Relaxed structures: ZrTiN

In ZrTiN, every Zr atom was replaced by Si or W. Each began in the structure of ZrTiN, and the atoms and the lattice relaxed within its symmetry.

ZrTiN (Pmn21), relaxed in PBEsol (VASP):
{"group": "Pmn2_1", "cell": {"a": 3.145, "b": 5.16, "c": 5.137}, "sites": [["N", "2a", 0, 0.7766, 0.9947], ["Ti", "2a", 0, 0.051, 0.2944], ["Zr", "2a", 0, 0.4484, 0.7109]]}

WTiN (Pmn21), held on the lattice of ZrTiN, relaxed in PBEsol (VASP):
{"group": "Pmn2_1", "cell": {"a": 3.145, "b": 5.164, "c": 5.133}, "sites": [["N", "2a", 0, 0.7499, 0], ["Ti", "2a", 0, 0.0745, 0.2638], ["W", "2a", 0, 0.4331, 0.7363]]}
